Relaxed structures: CdZn4S4Te

In CdZn4S4Te, every Zn atom was replaced by Be or Mg. Each began in the structure of CdZn4S4Te, and the atoms and the lattice relaxed within its symmetry.

CdZn4S4Te (R3m), relaxed in PBE+D3 (CP2K):
{"group": "R3m", "cell": {"a": 3.944, "c": 49.613}, "sites": [["Cd", "3a", 0, 0, 0.1254], ["S", "3a", 0, 0, 0.0749], ["S", "3a", 0, 0, 0.2234], ["S", "3a", 0, 0, 0.6798], ["S", "3a", 0, 0, 0.9516], ["Te", "3a", 0, 0, 0.4893], ["Zn", "3a", 0, 0, 0.2707], ["Zn", "3a", 0, 0, 0.5425], ["Zn", "3a", 0, 0, 0.727], ["Zn", "3a", 0, 0, 0.9988]]}

CdZn4S4Te (R3m), relaxed in PBEsol+D3(BJ) (SIESTA):
{"group": "R3m", "cell": {"a": 3.897, "c": 49.099}, "sites": [["Cd", "3a", 0, 0, 0.1251], ["S", "3a", 0, 0, 0.0749], ["S", "3a", 0, 0, 0.2234], ["S", "3a", 0, 0, 0.6798], ["S", "3a", 0, 0, 0.9516], ["Te", "3a", 0, 0, 0.4892], ["Zn", "3a", 0, 0, 0.2707], ["Zn", "3a", 0, 0, 0.5427], ["Zn", "3a", 0, 0, 0.7271], ["Zn", "3a", 0, 0, 0.9989]]}

CdBe4S4Te (R3m), unstable to distortion according to a learned potential, relaxed in PBE (VASP):
{"group": "R3m", "cell": {"a": 3.398, "c": 55.415}, "sites": [["Be", "3a", 0, 0, 0.276], ["Be", "3a", 0, 0, 0.5584], ["Be", "3a", 0, 0, 0.7118], ["Be", "3a", 0, 0, 0.9938], ["Cd", "3a", 0, 0, 0.1063], ["S", "3a", 0, 0, 0.0579], ["S", "3a", 0, 0, 0.2375], ["S", "3a", 0, 0, 0.6732], ["S", "3a", 0, 0, 0.9554], ["Te", "3a", 0, 0, 0.5131]]}

CdMg4S4Te (R3m), relaxed in PBE (VASP):
{"group": "R3m", "cell": {"a": 4.157, "c": 51.049}, "sites": [["Cd", "3a", 0, 0, 0.1261], ["Mg", "3a", 0, 0, 0.0001], ["Mg", "3a", 0, 0, 0.2706], ["Mg", "3a", 0, 0, 0.5413], ["Mg", "3a", 0, 0, 0.7289], ["S", "3a", 0, 0, 0.076], ["S", "3a", 0, 0, 0.2221], ["S", "3a", 0, 0, 0.6806], ["S", "3a", 0, 0, 0.9516], ["Te", "3a", 0, 0, 0.4861]]}

CdMg4S4Te (R3m), relaxed in PBEsol+D3(BJ) (SIESTA):
{"group": "R3m", "cell": {"a": 4.114, "c": 50.055}, "sites": [["Cd", "3a", 0, 0, 0.1258], ["Mg", "3a", 0, 0, 0.0006], ["Mg", "3a", 0, 0, 0.2708], ["Mg", "3a", 0, 0, 0.5411], ["Mg", "3a", 0, 0, 0.7295], ["S", "3a", 0, 0, 0.076], ["S", "3a", 0, 0, 0.2217], ["S", "3a", 0, 0, 0.6807], ["S", "3a", 0, 0, 0.9515], ["Te", "3a", 0, 0, 0.4856]]}
